Relaxed structures from a DFT study of interstitial Cl in TiO2 (I41/amd)

They can include metastable forms and reference structures, such as a clean host or a free molecule. Learned potentials proposed many of the starting structures, and made any amorphous part.

A periodic cell (ClO96Ti48, charge +1), relaxed in r2SCAN:
145
Lattice="0 -7.5551 9.58 0 7.5551 9.58 -11.3326 -7.5551 0" pbc="T T T"
O -4.248 -2.879 0.687
Ti -7.577 -4.728 1.199
Cl -1.888 -2.29 1.476
O -1.889 -0.496 1.521
O -5.698 -4.86 1.626
O -3.752 -4.71 3.135
O -3.765 -0.98 3.149
O -0.012 -0.975 3.147
O -7.552 -4.715 3.203
Ti -9.434 -8.502 3.626
Ti -9.44 -4.719 3.601
Ti -5.664 -4.741 3.606
Ti -5.677 -0.952 3.629
Ti -1.891 -0.93 3.677
O -9.449 -6.612 4.004
O -5.651 -6.618 4.008
O -5.647 -2.845 4
O -1.888 0.946 4.019
O -1.883 -2.847 4.116
O -9.453 -8.502 5.583
O -9.437 -4.722 5.582
O -5.643 -4.732 5.585
O -1.888 -4.741 5.6
O -5.658 -0.95 5.589
O -1.889 -0.93 5.596
O -1.887 2.839 5.587
Ti -9.447 -10.398 5.992
Ti -9.44 -6.602 5.99
Ti -5.667 -6.623 5.994
Ti -9.427 -2.831 5.975
Ti -5.657 -2.848 5.995
Ti -1.886 -2.845 6.04
Ti -5.665 0.95 5.994
Ti -1.887 0.974 6.006
O -11.328 -6.608 6.393
O -7.554 -6.611 6.395
O -3.776 -6.631 6.4
O -11.32 -2.828 6.379
O -7.535 -2.845 6.386
O -3.772 -2.832 6.42
O -0.001 -2.831 6.419
O -3.777 0.948 6.395
O -9.417 -2.812 7.934
O -9.443 -10.396 7.982
O -9.444 -6.605 7.979
O -5.664 -6.629 7.975
O -1.886 -6.59 7.98
O -5.661 -2.843 7.984
O -1.886 -2.81 8.021
O -1.886 0.905 7.97
O -5.66 0.955 7.983
O -1.887 4.712 7.982
Ti -11.328 -14.156 8.378
Ti -11.325 -10.385 8.402
Ti -7.559 -10.392 8.388
Ti -7.554 -6.613 8.385
Ti -3.776 -6.6 8.378
Ti -11.294 -2.845 8.357
Ti -7.546 -2.84 8.384
Ti -3.78 -2.828 8.401
Ti -7.55 0.942 8.387
Ti -3.769 0.942 8.379
Ti -0.002 0.941 8.376
O -11.314 -8.496 8.804
O -7.573 -8.505 8.792
O -3.71 -8.503 8.808
O -7.547 -4.722 8.792
O -3.754 -4.718 8.791
O -0.014 -4.718 8.791
O -7.525 -0.95 8.792
O -3.791 -0.94 8.803
O -3.732 2.826 8.753
O -0.035 2.827 8.75
O -0.067 6.609 8.807
O -10.863 -2.876 10.267
O -11.178 -14.147 10.353
O -11.328 -10.384 10.39
O -7.518 -10.39 10.377
O -7.537 -6.613 10.363
O -3.927 -6.591 10.355
O -7.588 -2.834 10.38
O -3.779 -2.829 10.391
O -7.575 0.941 10.364
O -3.711 0.965 10.374
O -0.063 0.966 10.373
Ti -3.948 -8.455 10.746
Ti -11.226 -4.705 10.738
Ti -11.162 -0.908 10.745
Ti -3.882 2.856 10.738
Ti -11.324 -12.271 10.782
Ti -7.609 -8.495 10.774
Ti -7.526 -4.723 10.78
Ti -3.772 -4.709 10.782
Ti -7.499 -0.943 10.773
Ti -3.759 -0.927 10.781
Ti -0.016 -0.931 10.781
O -1.885 3.19 11.092
O -9.437 -12.244 11.196
O -9.458 -8.472 11.185
O -5.717 -8.414 11.205
O -9.409 -4.853 11.208
O -1.885 -4.784 11.174
O -5.668 -4.694 11.194
O -1.887 -0.958 11.19
O -9.392 -0.862 11.201
O -5.65 -0.916 11.183
O -0.023 2.839 12.718
O -7.562 -8.521 12.777
O -7.553 -4.715 12.782
O -3.769 -4.723 12.764
O -0.001 -4.726 12.765
O -7.545 -0.965 12.775
O -3.771 -0.943 12.77
O -0.003 -0.938 12.771
Ti -9.451 -8.499 13.186
Ti -9.442 -4.734 13.182
Ti -5.662 -4.726 13.176
Ti -1.884 -4.717 13.176
Ti -5.658 -0.952 13.183
Ti -1.887 -0.955 13.185
Ti -1.887 2.835 13.224
O -9.454 -10.388 13.571
O -9.45 -6.613 13.588
O -5.653 -6.616 13.585
O -9.459 -2.841 13.576
O -5.653 -2.838 13.569
O -1.885 -2.837 13.581
O -1.89 0.952 13.573
O -9.428 -8.499 15.16
O -9.46 -4.727 15.165
O -5.671 -4.725 15.16
O -1.886 -0.951 15.163
O -5.678 -0.949 15.159
Ti -9.438 -6.615 15.574
Ti -5.683 -2.837 15.552
Ti -1.888 -2.835 15.591
Ti -1.886 0.923 15.581
O -11.329 -6.626 15.977
O -7.551 -6.609 15.977
O -7.571 -2.84 15.963
O -3.787 -2.828 15.959
O -5.69 -2.828 17.512
O -9.441 -6.633 17.555
Ti -3.814 -2.847 17.938
O -7.562 -4.722 18.373

A periodic cell (ClO96Ti48, charge +3), relaxed in r2SCAN:
145
Lattice="0 -7.5551 9.58 0 7.5551 9.58 -11.3326 -7.5551 0" pbc="T T T"
O -3.736 -2.836 0.787
Cl -9.508 -6.515 1.177
Ti -7.348 -4.616 1.169
O -5.595 -4.682 1.594
O -1.907 -0.913 1.598
O -7.606 -4.696 3.106
O -11.321 -8.572 3.181
O -3.773 -4.74 3.197
O -3.78 -0.951 3.186
Ti -9.44 -8.544 3.636
Ti -5.644 -4.731 3.62
Ti -5.67 -0.959 3.592
Ti -1.905 -0.954 3.609
Ti -9.442 -4.697 3.711
O -9.459 -6.626 4.016
O -5.711 -6.616 3.984
O -5.686 -2.844 3.994
O -1.894 -2.845 3.997
O -1.84 0.938 3.986
O -9.443 -8.527 5.581
O -9.443 -4.716 5.578
O -5.677 -4.729 5.568
O -1.881 -4.734 5.587
O -5.661 -0.956 5.577
O -1.9 -0.953 5.575
O -1.885 2.825 5.57
Ti -9.44 -10.432 5.999
Ti -9.443 -6.651 5.983
Ti -5.686 -6.626 5.977
Ti -1.913 -2.85 5.983
Ti -9.44 -2.78 6.003
Ti -5.663 -2.832 5.984
Ti -5.617 0.929 5.966
Ti -1.881 0.928 5.978
O -11.328 -6.617 6.375
O -7.565 -6.619 6.379
O -3.797 -6.609 6.381
O -3.784 -2.851 6.387
O -7.559 -2.842 6.395
O -0.004 -2.834 6.392
O -3.765 0.945 6.38
O 0 4.713 6.393
O -9.449 -10.461 7.978
O -9.447 -6.625 7.963
O -5.683 -6.614 7.961
O -1.916 -6.631 7.976
O -9.449 -2.778 7.977
O -5.672 -2.82 7.97
O -1.895 -2.848 7.971
O -5.643 0.924 7.971
O -1.881 0.94 7.96
O -1.888 4.746 7.968
Ti -11.331 -6.611 8.341
Ti -0.008 -2.818 8.335
Ti -7.511 0.939 8.312
Ti -0.011 4.712 8.345
Ti -7.556 -10.378 8.352
Ti -7.564 -6.613 8.362
Ti -3.809 -6.615 8.389
Ti -7.552 -2.842 8.363
Ti -3.784 -2.833 8.387
Ti -3.76 0.94 8.388
O -11.328 -8.509 8.768
O -7.568 -8.508 8.775
O -3.805 -8.502 8.786
O -0.087 -4.764 8.83
O -11.316 -4.72 8.766
O -7.582 -4.722 8.773
O -3.808 -4.727 8.787
O -7.541 -0.923 8.82
O -3.756 -0.948 8.787
O -3.754 2.83 8.786
O -0.021 6.654 8.856
O -0.005 0.941 10.343
O -7.594 -10.37 10.37
O -11.316 -10.344 10.372
O -7.547 -6.616 10.354
O -3.803 -6.616 10.366
O -7.517 -2.87 10.366
O -3.785 -2.839 10.367
O -3.774 0.94 10.366
O -0.057 4.662 10.366
O -7.518 0.955 10.501
O -11.263 -14.146 10.629
Ti -11.325 -8.453 10.782
Ti -7.563 -8.477 10.778
Ti -3.814 -8.505 10.767
Ti -11.315 -4.775 10.779
Ti -7.573 -4.756 10.774
Ti -3.865 -4.728 10.759
Ti -0.209 -4.547 10.769
Ti -7.455 -1.058 10.786
Ti -3.739 -0.95 10.768
Ti -3.691 2.827 10.76
Ti -0.096 6.428 10.806
O -9.46 -12.372 10.874
O -9.45 -1.036 11.094
O -9.446 -8.477 11.178
O -5.675 -8.525 11.178
O -9.446 -4.726 11.174
O -5.687 -4.736 11.191
O -1.955 -4.732 11.172
O -5.638 -0.965 11.182
O -1.879 -0.95 11.183
O -1.869 2.801 11.193
O -11.288 -12.214 12.701
O -7.569 -0.978 12.747
O -11.329 -8.487 12.757
O -7.557 -8.488 12.756
O -11.326 -4.74 12.758
O -7.562 -4.741 12.758
O -3.782 -4.732 12.775
O -3.773 -0.943 12.77
Ti -9.442 -8.485 13.162
Ti -9.443 -4.738 13.169
Ti -5.679 -4.728 13.192
Ti -1.915 -4.734 13.207
Ti -5.649 -0.955 13.186
Ti -1.885 -0.957 13.176
Ti -1.881 2.824 13.192
O -9.436 -10.372 13.578
O -9.441 -6.614 13.58
O -5.66 -6.622 13.58
O -9.435 -2.858 13.585
O -5.673 -2.842 13.579
O -1.878 -2.841 13.573
O -1.891 0.933 13.586
O -9.447 -8.49 15.166
O -9.448 -4.738 15.164
O -5.677 -4.732 15.164
O -5.66 -0.952 15.155
O -1.896 -0.955 15.161
Ti -1.951 0.929 15.55
Ti -9.424 -6.609 15.573
Ti -5.653 -2.848 15.566
Ti -1.903 -2.831 15.564
O -7.536 -6.628 15.973
O -3.777 -2.853 15.967
O -7.556 -2.834 15.975
O -0.016 0.927 15.975
O -9.44 -6.583 17.525
O -5.664 -2.836 17.554
Ti -0.042 0.939 17.849
Ti -3.781 -2.832 17.967
O -7.475 -4.745 18.376

A periodic cell (ClO96Ti48, charge +5), relaxed in r2SCAN:
145
Lattice="0 -7.5551 9.58 0 7.5551 9.58 -11.3326 -7.5551 0" pbc="T T T"
O -3.785 -2.835 0.775
Ti -7.535 -4.729 1.155
O -5.677 -4.733 1.587
O -1.883 -1.013 1.686
O -0.005 0.944 1.8
O -7.518 -4.783 3.193
O -3.77 -4.661 3.164
O -3.869 -1.032 3.197
O -11.301 -8.398 3.342
Cl -11.179 -6.617 3.315
Ti -9.252 -8.741 3.588
O -9.63 -6.61 3.578
Ti -5.603 -4.718 3.599
Ti -9.261 -4.478 3.581
Ti -2.117 -1.013 3.634
O -2.059 0.947 3.938
O -5.612 -6.61 3.991
O -5.738 -2.839 3.995
O -1.822 -2.843 3.99
O -9.392 -8.433 5.485
O -9.397 -4.778 5.485
O -5.644 -4.72 5.571
O -1.896 -4.721 5.564
O -5.71 -0.948 5.57
O -1.962 -0.945 5.583
O -1.957 2.84 5.58
Ti -9.441 -10.439 6.035
Ti -5.672 -6.608 5.959
Ti -1.917 -2.853 5.992
Ti -9.44 -2.797 6.031
Ti -5.678 -2.835 5.976
Ti -1.974 0.95 5.971
Ti -9.414 -6.61 6.123
O -0.029 0.948 6.304
O -7.538 -6.604 6.374
O -3.796 -6.609 6.398
O -7.576 -2.868 6.392
O -3.789 -2.825 6.386
O -0.008 -2.77 6.391
O -3.821 0.95 6.383
O -0.01 4.665 6.39
O -9.466 -6.612 7.949
O -1.919 0.944 7.936
O -9.475 -10.492 7.98
O -5.67 -6.612 7.984
O -1.91 -6.612 7.954
O -1.888 -2.94 7.975
O -5.68 -2.833 7.973
O -9.473 -2.74 7.976
O -5.685 0.939 7.981
O -1.889 4.828 7.974
Ti -0.031 -2.758 8.327
Ti -0.086 0.947 8.275
Ti -0.032 4.651 8.323
Ti -7.547 -10.385 8.381
Ti -7.497 -6.609 8.388
Ti -3.781 -6.61 8.4
Ti -7.546 -2.84 8.382
Ti -3.802 -2.835 8.378
Ti -7.56 0.941 8.389
Ti -3.839 0.942 8.389
O -0.018 -0.948 8.711
O -0.022 2.838 8.711
O -7.609 -8.505 8.755
O -3.814 -8.493 8.8
O -7.609 -4.719 8.758
O -3.814 -4.73 8.8
O -3.753 -0.953 8.763
O -7.545 -0.941 8.793
O -3.757 2.839 8.762
O -0.017 -4.905 9.003
O -0.018 6.787 8.999
O -7.552 -6.613 10.336
O -3.813 0.944 10.347
O -0.029 0.944 10.265
O -7.552 -10.384 10.358
O -3.71 -6.612 10.392
O -7.555 -2.843 10.362
O -3.787 -2.832 10.355
O -0.041 -2.748 10.358
O -7.66 0.941 10.379
O -0.037 4.635 10.358
Ti -7.564 -8.505 10.734
Ti -3.82 -8.508 10.748
Ti -7.566 -4.726 10.739
Ti -7.535 -0.948 10.737
Ti -3.788 -0.949 10.74
Ti -3.789 2.837 10.74
Ti -3.819 -4.717 10.751
Ti -0.025 -4.483 10.796
Ti -0.022 -0.862 10.773
Ti -0.026 2.748 10.773
Ti -0.025 6.371 10.79
O -9.468 -12.138 11.218
O -9.47 -8.465 11.156
O -5.686 -8.476 11.162
O -9.47 -4.765 11.159
O -5.686 -4.752 11.165
O -9.472 -1.087 11.227
O -5.678 -0.937 11.167
O -1.898 -0.908 11.163
O -1.899 2.798 11.163
O -1.886 -4.655 11.259
O -7.597 -8.495 12.731
O -7.596 -4.72 12.736
O -3.769 -0.997 12.744
O -0.013 -0.874 12.731
O -0.015 2.768 12.732
O -3.864 -4.634 12.777
O -7.513 -0.886 12.774
O -11.302 -12.353 12.909
Ti -9.47 -8.429 13.127
Ti -9.47 -4.789 13.128
Ti -5.768 -8.506 13.181
Ti -5.762 -4.716 13.181
Ti -2.106 -4.644 13.209
Ti -5.599 -0.947 13.18
Ti -1.898 -0.927 13.151
Ti -1.899 2.826 13.152
O -9.47 -10.305 13.567
O -9.426 -6.61 13.587
O -5.686 -6.61 13.568
O -9.479 -2.913 13.569
O -5.731 -2.826 13.576
O -1.831 -2.814 13.568
O -1.954 0.948 13.56
O -1.894 -0.939 15.144
O -9.464 -8.5 15.163
O -9.459 -4.721 15.165
O -5.716 -4.717 15.152
O -5.648 -0.943 15.152
Ti -5.673 -6.608 15.537
Ti -1.979 0.949 15.526
Ti -9.384 -6.62 15.577
Ti -5.681 -2.827 15.554
Ti -1.921 -2.806 15.57
O -0.018 0.95 15.919
O -7.557 -6.614 15.972
O -7.578 -2.794 15.971
O -3.791 -2.838 15.965
O -9.452 -6.616 17.535
O -5.681 -2.836 17.553
Ti -0.026 0.945 17.751
Ti -3.804 -2.834 17.955
O -7.544 -4.732 18.37

A periodic cell (ClO96Ti48, atomic moments summing to 0.9 μB), relaxed in r2SCAN:
145
Lattice="0 -7.5551 9.58 0 7.5551 9.58 -11.3326 -7.5551 0" pbc="T T T"
O -3.696 -2.842 0.75
Ti -7.56 -4.721 1.194
O -5.672 -4.7 1.612
O -1.89 -0.946 1.591
O -11.326 -8.511 3.187
O -7.56 -4.721 3.187
O -3.783 -4.704 3.183
O -3.788 -0.953 3.185
Ti -9.444 -8.496 3.598
Ti -9.448 -4.722 3.592
Ti -5.675 -4.712 3.591
Ti -1.891 -0.951 3.561
Ti -5.669 -0.942 3.597
O -9.447 -6.608 3.997
O -5.659 -6.6 3.99
O -5.681 -2.828 4.001
O -1.892 -2.834 3.999
O -1.889 0.928 3.981
O -1.892 2.81 5.525
O -9.456 -8.496 5.583
O -9.457 -4.717 5.578
O -5.657 -4.714 5.576
O -1.888 -4.727 5.578
O -5.657 -0.943 5.581
O -1.893 -0.947 5.578
Ti -9.446 -10.38 5.982
Ti -9.448 -6.608 5.983
Ti -5.674 -6.594 5.982
Ti -9.441 -2.822 5.967
Ti -5.668 -2.826 5.984
Ti -1.89 -2.83 5.982
Ti -1.889 0.937 5.978
O -3.778 -6.658 6.411
O -7.564 -6.61 6.374
O -7.553 -2.827 6.387
O -3.778 -2.837 6.397
O -0.003 -2.831 6.396
O -3.773 0.948 6.4
O -0.009 0.944 6.399
O -0.003 4.76 6.4
O -5.699 -6.478 7.944
O -1.897 3.86 7.878
O -9.442 -10.383 7.974
O -9.435 -6.673 7.962
O -1.892 -6.549 8.004
O -9.425 -2.888 7.954
O -1.89 -2.857 7.979
O -5.67 -2.822 7.976
O -5.675 0.879 7.961
O -1.889 1.004 7.989
Ti -7.572 -10.391 8.38
Ti -11.329 -6.642 8.384
Ti -7.565 -6.614 8.375
Ti -3.832 -6.611 8.398
Ti -11.251 -2.937 8.387
Ti -7.537 -2.835 8.384
Ti -3.775 -2.843 8.384
Ti -0.004 -2.849 8.382
Ti -7.544 0.946 8.377
Ti -3.784 0.917 8.379
O -11.292 -12.273 8.8
O -7.504 -8.498 8.783
O -11.113 -4.77 8.821
O -7.588 -4.72 8.794
O -3.822 -4.715 8.799
O -0.005 -0.952 8.784
O -7.61 -0.942 8.784
O -3.771 -0.95 8.784
O -4.003 2.786 8.819
O -4.192 -8.438 8.859
O -10.91 -0.881 8.864
O -0.079 4.712 10.332
O -11.331 -10.384 10.369
O -7.579 -10.386 10.367
O -7.561 -6.612 10.366
O -3.714 -6.599 10.394
O -0.071 -6.598 10.397
O -7.538 -2.829 10.369
O -3.784 -2.827 10.369
O -7.549 0.945 10.367
O -3.75 0.936 10.379
O -0.031 0.934 10.379
Ti -7.562 -8.497 10.776
Ti -3.811 -8.487 10.766
Ti -11.327 -4.733 10.791
Ti -7.554 -4.723 10.77
Ti -3.778 -4.713 10.778
Ti -0.005 -4.713 10.781
Ti -11.3 -0.926 10.768
Ti -7.551 -0.941 10.773
Ti -3.774 -0.946 10.784
Ti -0.007 -0.948 10.785
Ti -3.786 2.82 10.787
O -9.446 -12.288 11.182
O -9.448 -8.492 11.18
O -5.681 -8.517 11.207
O -9.44 -4.705 11.192
O -5.669 -4.73 11.181
O -1.892 -4.678 11.175
O -9.43 -0.952 11.211
O -1.89 -0.967 11.174
O -5.667 -0.936 11.179
O -1.89 2.81 11.175
O -7.565 -8.488 12.766
O -7.553 -4.722 12.766
O -3.782 -4.724 12.762
O 0.001 -4.722 12.764
O -7.549 -0.935 12.768
O -3.78 -0.943 12.762
O -0.001 -0.943 12.763
O 0.001 2.852 12.763
Ti -9.444 -8.487 13.17
Ti -9.439 -4.712 13.171
Ti -5.668 -4.721 13.171
Ti -1.892 -4.74 13.155
Ti -5.672 -0.931 13.169
Ti -1.892 -0.934 13.169
Ti -1.891 2.834 13.164
O -9.448 -10.383 13.573
O -9.456 -6.6 13.573
O -5.665 -6.608 13.577
O -9.431 -2.828 13.58
O -5.663 -2.828 13.572
O -1.889 -2.846 13.591
O -1.891 0.959 13.567
O -1.891 -0.927 15.091
O -9.43 -8.491 15.157
O -9.462 -4.715 15.155
O -5.657 -4.717 15.158
O -5.687 -0.933 15.157
Ti -1.889 -2.856 15.54
Ti -5.671 -2.82 15.547
Ti -9.442 -6.596 15.561
Ti -5.668 -6.609 15.561
Ti -1.892 0.952 15.573
O -7.55 -6.613 15.954
O -7.561 -2.826 15.965
O -3.777 -2.788 15.976
O -0.002 0.89 15.996
O -9.412 -6.473 17.526
O -5.684 -2.883 17.53
Cl -1.883 -1.576 17.776
Ti -11.274 -6.616 17.978
Ti -3.853 -2.93 17.963
O -7.518 -4.719 18.374

A periodic cell (ClO96Ti48, charge +2, atomic moments summing to 0.9 μB), relaxed in r2SCAN:
145
Lattice="0 -7.5551 9.58 0 7.5551 9.58 -11.3326 -7.5551 0" pbc="T T T"
O -4.143 -2.841 0.793
Ti -7.588 -4.724 1.2
O -1.888 -0.802 1.415
O -5.702 -4.814 1.626
O -3.752 -0.97 3.118
O -0.022 -0.967 3.117
O -7.558 -4.71 3.206
O -3.76 -4.722 3.161
Ti -9.416 -8.5 3.638
Ti -9.447 -4.717 3.606
Ti -5.678 -4.729 3.621
Ti -5.695 -0.945 3.638
Ti -1.891 -0.932 3.674
O -9.457 -6.609 4.009
O -5.656 -6.613 4.015
O -5.643 -2.834 4.004
O -1.886 0.941 3.999
O -1.882 -2.846 4.091
O -9.444 -8.5 5.587
O -9.437 -4.721 5.589
O -5.659 -4.722 5.592
O -1.887 -4.74 5.604
O -5.662 -0.945 5.59
O -1.889 -0.934 5.586
O -1.887 2.833 5.583
Ti -9.441 -10.394 5.999
Ti -9.436 -6.599 5.995
Ti -5.671 -6.615 6
Ti -9.421 -2.832 5.984
Ti -5.66 -2.84 6.002
Ti -1.885 -2.848 6.028
Ti -5.664 0.955 5.999
Ti -1.885 0.97 6.004
O -11.331 -10.383 6.411
O -11.33 -6.61 6.397
O -7.554 -6.61 6.4
O -3.775 -6.616 6.401
O -11.322 -2.833 6.397
O -7.543 -2.833 6.395
O -3.772 -2.828 6.412
O -3.773 0.946 6.4
O -9.442 -10.388 7.982
O -9.443 -6.593 7.981
O -5.665 -6.615 7.983
O -1.884 -6.614 7.981
O -9.424 -2.825 7.964
O -5.659 -2.831 7.984
O -1.885 -2.817 8.007
O -1.884 0.943 7.974
O -5.657 0.965 7.984
O -1.885 4.719 7.974
Ti -11.303 -2.833 8.349
Ti -11.327 -14.148 8.364
Ti -11.324 -10.38 8.387
Ti -7.557 -10.388 8.394
Ti -11.329 -6.611 8.37
Ti -7.554 -6.605 8.394
Ti -3.774 -6.592 8.365
Ti -7.544 -2.832 8.389
Ti -3.777 -2.824 8.389
Ti -7.546 0.948 8.389
Ti -3.77 0.945 8.374
O -11.324 -8.491 8.798
O -7.574 -8.499 8.794
O -3.774 -8.501 8.803
O -7.536 -4.713 8.795
O -3.761 -4.715 8.789
O -0.006 -4.715 8.789
O -7.523 -0.942 8.798
O -3.776 -0.935 8.799
O -3.755 2.842 8.798
O -0.008 2.842 8.795
O 0 6.61 8.801
O -11.272 -14.136 10.369
O -11.326 -10.381 10.382
O -7.53 -10.382 10.382
O -7.567 -6.605 10.368
O -3.831 -6.58 10.371
O -10.972 -2.84 10.373
O -7.577 -2.827 10.383
O -3.782 -2.825 10.383
O -7.542 0.949 10.369
O -3.751 0.94 10.381
O -0.028 0.94 10.378
Ti -3.998 -8.399 10.749
Ti -7.637 -8.492 10.772
Ti -11.219 -4.783 10.772
Ti -7.515 -4.717 10.78
Ti -3.77 -4.691 10.783
Ti -0.001 -4.693 10.783
Ti -3.758 -0.951 10.787
Ti -0.019 -0.952 10.784
Ti -7.474 -0.937 10.774
Ti -11.11 -0.85 10.751
Ti -3.888 2.775 10.775
Cl -1.891 4.994 10.948
O -1.887 2.966 11.095
O -9.446 -12.262 11.195
O -9.467 -8.481 11.197
O -5.748 -8.381 11.204
O -9.405 -4.812 11.204
O -5.659 -4.711 11.193
O -1.886 -4.735 11.181
O -1.887 -0.956 11.194
O -5.641 -0.929 11.199
O -9.36 -0.831 11.202
O -0.015 2.829 12.74
O -7.567 -8.521 12.788
O -7.548 -4.709 12.783
O -3.77 -4.717 12.767
O -0.002 -4.718 12.768
O -7.54 -0.966 12.788
O -3.767 -0.946 12.777
O -0.005 -0.944 12.776
Ti -9.456 -8.498 13.2
Ti -9.431 -4.727 13.196
Ti -5.659 -4.721 13.185
Ti -1.885 -4.714 13.175
Ti -1.885 -0.958 13.19
Ti -5.651 -0.948 13.2
Ti -1.887 2.815 13.233
O -9.458 -10.387 13.586
O -9.446 -6.61 13.593
O -5.648 -6.612 13.59
O -9.464 -2.834 13.58
O -5.647 -2.835 13.586
O -1.885 -2.838 13.587
O -1.887 0.941 13.585
O -9.438 -8.497 15.173
O -9.444 -4.72 15.17
O -5.668 -4.724 15.167
O -1.885 -0.952 15.17
O -5.666 -0.945 15.174
Ti -9.431 -6.612 15.578
Ti -5.685 -2.836 15.563
Ti -1.886 -2.838 15.581
Ti -1.885 0.921 15.584
O -11.327 -6.613 15.978
O -7.548 -6.61 15.981
O -7.56 -2.832 15.973
O -3.783 -2.833 15.978
O -5.679 -2.838 17.544
O -9.437 -6.618 17.561
Ti -3.801 -2.836 17.931
O -7.569 -4.718 18.378

A periodic cell (ClO96Ti48, charge +4, atomic moments summing to 0.9 μB), relaxed in r2SCAN:
145
Lattice="0 -7.5551 9.58 0 7.5551 9.58 -11.3326 -7.5551 0" pbc="T T T"
O -3.756 -2.832 0.787
Cl -9.501 -6.565 1.046
O -11.221 -6.599 1.124
Ti -7.345 -4.596 1.186
O -5.601 -4.708 1.585
O -1.933 -0.904 1.591
O -7.608 -4.663 3.111
O -11.318 -8.581 3.163
O -3.778 -4.727 3.188
O -3.785 -0.941 3.184
Ti -5.644 -4.718 3.624
Ti -1.919 -0.946 3.625
Ti -9.442 -8.535 3.672
Ti -9.449 -4.687 3.726
O -9.458 -6.612 3.979
O -5.719 -6.607 3.98
O -5.683 -2.834 3.995
O -1.895 -2.836 3.999
O -1.835 0.947 3.984
O -9.447 -8.512 5.58
O -9.449 -4.709 5.587
O -5.681 -4.718 5.566
O -1.896 -4.724 5.581
O -5.662 -0.946 5.576
O -1.901 -0.947 5.575
O -1.893 2.835 5.574
Ti -9.446 -10.433 6
Ti -9.448 -6.63 5.989
Ti -5.695 -6.61 5.972
Ti -9.444 -2.767 6.005
Ti -5.661 -2.821 5.985
Ti -1.911 -2.846 5.985
Ti -5.603 0.942 5.957
Ti -1.877 0.94 5.976
O -11.328 -6.612 6.374
O -7.572 -6.61 6.376
O -3.812 -6.602 6.378
O -7.562 -2.828 6.397
O -3.785 -2.838 6.391
O -0.005 -2.832 6.394
O -3.758 0.949 6.377
O -0.003 4.728 6.396
O -9.452 -10.47 7.975
O -9.45 -6.617 7.955
O -5.69 -6.61 7.958
O -1.928 -6.622 7.962
O -1.893 -2.863 7.976
O -9.45 -2.756 7.979
O -5.675 -2.813 7.975
O -5.638 0.938 7.964
O -1.877 0.944 7.957
O -1.889 4.756 7.974
Ti -0.011 -2.823 8.341
Ti -7.505 0.944 8.265
Ti -0.004 0.945 8.348
Ti -0.009 4.719 8.345
Ti -7.559 -10.381 8.35
Ti -7.563 -6.611 8.362
Ti -3.819 -6.613 8.385
Ti -7.554 -2.834 8.355
Ti -3.785 -2.832 8.384
Ti -3.753 0.944 8.382
O -11.331 -8.515 8.768
O -7.57 -8.51 8.776
O -3.812 -8.498 8.785
O -11.323 -4.711 8.767
O -7.576 -4.711 8.774
O -3.813 -4.724 8.786
O -7.517 -0.9 8.828
O -3.75 -0.944 8.782
O -3.75 2.834 8.783
O -0.071 -4.791 8.852
O -0.038 6.679 8.862
O -0.011 0.942 10.341
O -11.284 -10.355 10.376
O -7.633 -10.371 10.376
O -7.551 -6.611 10.35
O -3.832 -6.612 10.365
O -11.322 -2.875 10.375
O -7.592 -2.855 10.375
O -3.787 -2.835 10.367
O -3.751 0.944 10.363
O -7.609 0.955 10.555
Ti -11.322 -8.456 10.779
Ti -7.574 -8.47 10.776
Ti -3.845 -8.502 10.762
Ti -11.317 -4.772 10.775
Ti -7.581 -4.757 10.772
Ti -3.878 -4.724 10.755
Ti -0.225 -4.551 10.789
Ti -7.399 -1.069 10.785
Ti -3.715 -0.946 10.76
Ti -3.689 2.831 10.756
Ti -0.163 6.438 10.805
O -9.458 -12.485 10.92
O -9.453 -0.888 11.059
O -9.45 -8.463 11.18
O -5.691 -8.532 11.177
O -9.451 -4.745 11.177
O -5.7 -4.704 11.186
O -1.964 -4.741 11.17
O -1.872 -0.963 11.18
O -5.624 -0.936 11.171
O -1.866 2.832 11.186
O -11.289 -12.186 12.706
O -7.576 -0.992 12.731
O -7.563 -8.483 12.758
O -7.568 -4.733 12.759
O -3.79 -4.724 12.772
O -3.776 -0.939 12.764
O 0 -0.93 12.757
O 0.001 2.821 12.758
Ti -9.447 -8.478 13.165
Ti -5.679 -8.501 13.177
Ti -9.452 -4.733 13.167
Ti -5.691 -4.714 13.19
Ti -1.939 -4.719 13.214
Ti -1.887 -0.95 13.18
Ti -5.644 -0.946 13.199
Ti -1.887 2.835 13.188
O -9.438 -10.361 13.585
O -9.444 -6.606 13.576
O -5.664 -6.61 13.574
O -9.44 -2.85 13.58
O -5.676 -2.831 13.58
O -1.887 -2.834 13.576
O -1.901 0.942 13.576
O -9.451 -8.481 15.166
O -9.45 -4.729 15.162
O -5.672 -4.72 15.162
O -5.668 -0.942 15.152
O -1.904 -0.946 15.159
Ti -1.973 0.941 15.534
Ti -9.43 -6.601 15.558
Ti -5.659 -2.839 15.569
Ti -1.908 -2.821 15.569
O -0.028 0.943 15.944
O -7.531 -6.615 15.954
O -7.562 -2.828 15.976
O -3.782 -2.837 15.972
O -9.442 -6.592 17.5
O -5.672 -2.843 17.558
Ti -0.058 0.943 17.801
Ti -3.785 -2.83 17.964
O -7.487 -4.759 18.396
